Crystal record: LuAgZnP2 (P3m1)

LuAgZnP2 was modelled from LaAgZnP2 (P3m1) by replacing La by Lu.

How was it computed?
PBEsol: plane-wave DFT (VASP), gave the structure
HSE06@PBE: hybrid DFT (GPAW), at the PBEsol geometry
PET-MAD-S 1.6: machine-learned potential, relaxed for itself
SCAN: meta-GGA DFT (GPAW), at the PBEsol geometry

Computing times, on virtual CPUs of a shared server
Method | k-points | One run
PBEsol (VASP) | 7×7×4 | not given
SCAN (GPAW) | 7×7×4 | 7.7 min on 4 CPUs
HSE06@PBE (GPAW) | 4×4×2 | 85 s on 2 CPUs
G0W0@PBE (ABINIT) | 3×3×2 | not given
PET-MAD-S 1.6 | n/a | under 1 s on 1 CPU
One run is the wall time to compute the 5-atom cell from scratch, at fixed geometry with those k-points, plus any analysis of its bands, orbitals and charges, which differs between methods.

The formation energy's elemental references include orthorhombic P.

Where are the atoms?
The crystal is trigonal, P3m1 (No. 156), with a = 4.002 Å, c = 6.527 Å. Its sites are P 1c (2/3, 1/3, 0.239), 1b (1/3, 2/3, 0.771); Zn 1b (1/3, 2/3, 0.374); Ag 1c (2/3, 1/3, 0.630); Lu 1a (0, 0, 0.986).

What is known of its stability?
At 0 K, PBEsol finds no imaginary vibration at the zone centre.

What does the calculation predict?
Property | Method and value
Band gap (eV) | PBEsol gives 0.36, HSE06@PBE gives 1.02, SCAN gives 0.59
Formation energy (eV/atom) | PBEsol gives −0.672, PET-MAD-S 1.6 gives −0.764
Volume per atom (Å³) | PBEsol gives 18.11, PET-MAD-S 1.6 gives 18.64
Bulk modulus (GPa) | PBEsol gives 98, PET-MAD-S 1.6 gives 91
Harmonic-mean hole mass (m_e) | PBEsol gives 0.16
Shear modulus (GPa) | PBEsol gives 46, PET-MAD-S 1.6 gives 20
Debye temperature from elasticity (K) | PBEsol gives 311, PET-MAD-S 1.6 gives 209
Highest TO phonon at Γ (cm⁻¹) | PBEsol gives 307, PET-MAD-S 1.6 gives 307

In PBEsol the gap is indirect; the valence edge is mainly P p and Ag d.